Monoclinic Mg12S10TeSe from first principles

Mg12S10TeSe was derived from Zn6S5Se (C222; itself made from ZnS by substitution) by replacing Zn by Cd, then replacing Cd by Mg, then replacing 50% of the Se by Te in an ordered pattern.

How was it computed?
The geometry is from HSE06 (our DFT code, 420 eV cutoff) under symmetry constraints. Values from r2SCAN (our DFT code) follow a separate relaxation.

Computing times, on virtual CPUs of a shared AMD EPYC server
Method | k-points | One run
HSE06 (our DFT code) | 3×3×2 | 2.6 min on 4 CPUs
HSE06 (VASP) | 2×2×2 | not given
r2SCAN (our DFT code) | 3×3×2 | 2.1 min on 2 CPUs
TPSS (VASP) | 3×3×2 | not given
HLE17 (VASP) | 3×3×2 | not given
PBEsol0 (our DFT code) | 2×2×1 | 83 s on 2 CPUs
One run is the wall time to compute the 24-atom cell from scratch, at fixed geometry with those k-points, plus any analysis of its bands, orbitals and charges, which differs between methods. Semilocal runs correct the energies, forces and stresses of HSE06 (VASP) for a coarse k-mesh, and a single run's time leaves them out.

Spin-orbit coupling is left out of the properties listed below, though the crystal holds Te. The formation energy's elemental references include the S8 molecule.

What does the calculation predict?
Property | Method and value
Band gap (eV) | HSE06 gives 3.58, r2SCAN gives 3.24
Formation energy (eV/atom) | HSE06 gives −1.497, r2SCAN gives −1.580
Volume per atom (Å³) | HSE06 gives 23.77, r2SCAN gives 23.76

In HSE06 the gap is direct in this ordered cell; the valence edge is mainly Te p and S p; the conduction edge is mainly S s and Mg s. Local-orbital LDA in the program CP2K disagrees on the band gap, giving 2.30 eV.

What is known of its stability?
At 0 K, PBEsol in our DFT code finds no imaginary vibration at the zone centre.

Where are the atoms?
Monoclinic, C2 (No. 5), with a = 11.528 Å, b = 11.518 Å, c = 9.063 Å, β = 108.5°
S 4c (0.2504, 0.7500, 0.000), 4c (0.0848, 0.7471, 0.341), 4c (0.0858, 0.2529, 0.341), 4c (0.3363, 0.0005, 0.334), 4c (0.3323, 0.4995, 0.340)
Mg 4c (0.2504, 0.1223, 0.495), 4c (0.4151, 0.1293, 0.171), 4c (0.0885, 0.1351, 0.815), 2b (0, 0.8759, 1/2), 2b (0, 0.3796, 1/2), 4c (0.1713, 0.3714, 0.172), 4c (0.1797, 0.8642, 0.183)
Te 2a (0, 0.0004, 0)
Se 2a (0, 0.4997, 0)